Relaxed structures: Mg3RhAg2

The outermost plane of Ag on both faces of a (101) film of Mg3RhAg2 was replaced by Zn, Cd or Au. The film has 18 atoms in its cell. They relaxed, at the in-plane lattice that an earlier step gave it.

A (101) film of Mg3RhAg2, about 9 Å thick (on the ordered crystal's own axes), relaxed in PBEsol:
18
Lattice="10.5231 0 0 0 3.1542 0 0 0 21.1768" pbc="T T F"
Mg 5.86 0 6.497
Ag 1.481 1.577 6.672
Mg 9.688 0 7.421
Rh 4.212 1.577 7.666
Ag 7.421 1.577 8.323
Mg 2.372 0 8.703
Mg 5.229 0 9.514
Ag 0.18 1.577 9.642
Mg 8.568 0 10.588
Rh 3.307 1.577 10.588
Ag 6.434 1.577 11.535
Mg 1.385 0 11.663
Mg 4.241 0 12.474
Ag 9.716 1.577 12.854
Rh 2.402 1.577 13.51
Mg 7.448 0 13.756
Ag 5.133 1.577 14.505
Mg 0.754 0 14.68

A (101) film of Mg3RhAg2, about 9 Å thick (on the ordered crystal's own axes), with Zn for the outermost Ag, relaxed in PBEsol:
18
Lattice="10.5231 0 0 0 3.1542 0 0 0 21.1839" pbc="T T F"
Mg 5.851 0 6.532
Zn 1.859 1.577 6.509
Mg 9.751 0 7.492
Rh 4.102 1.577 7.596
Ag 7.453 1.577 8.354
Mg 2.32 0 8.746
Mg 5.192 0 9.448
Ag 0.196 1.577 9.741
Mg 8.568 0 10.592
Rh 3.307 1.577 10.592
Ag 6.417 1.577 11.443
Mg 1.422 0 11.736
Mg 4.294 0 12.438
Ag 9.684 1.577 12.83
Rh 2.512 1.577 13.588
Mg 7.386 0 13.692
Mg 0.763 0 14.652
Zn 4.755 1.577 14.675

A (101) film of Mg3RhAg2, about 9 Å thick (on the ordered crystal's own axes), with Cd for the outermost Ag, relaxed in PBEsol:
18
Lattice="10.5231 0 0 0 3.1542 0 0 0 21.1839" pbc="T T F"
Cd 1.777 1.577 6.324
Mg 5.876 0 6.537
Mg 9.667 0 7.474
Rh 4.174 1.577 7.639
Ag 7.417 1.577 8.378
Mg 2.348 0 8.731
Mg 5.21 0 9.497
Ag 0.185 1.577 9.679
Mg 8.568 0 10.592
Rh 3.307 1.577 10.592
Ag 6.428 1.577 11.505
Mg 1.404 0 11.687
Mg 4.266 0 12.453
Ag 9.72 1.577 12.806
Rh 2.44 1.577 13.545
Mg 7.47 0 13.71
Mg 0.738 0 14.647
Cd 4.837 1.577 14.86

A (101) film of Mg3RhAg2, about 9 Å thick (on the ordered crystal's own axes), with Au for the outermost Ag, relaxed in PBEsol:
18
Lattice="10.5231 0 0 0 3.1542 0 0 0 21.1839" pbc="T T F"
Mg 5.871 0 6.514
Au 1.4 1.577 6.768
Mg 9.757 0 7.425
Rh 4.168 1.577 7.619
Ag 7.455 1.577 8.332
Mg 2.347 0 8.708
Mg 5.197 0 9.461
Ag 0.189 1.577 9.741
Mg 8.568 0 10.592
Rh 3.307 1.577 10.592
Ag 6.425 1.577 11.443
Mg 1.416 0 11.723
Mg 4.267 0 12.476
Ag 9.682 1.577 12.852
Rh 2.446 1.577 13.565
Mg 7.38 0 13.759
Au 5.213 1.577 14.416
Mg 0.743 0 14.67
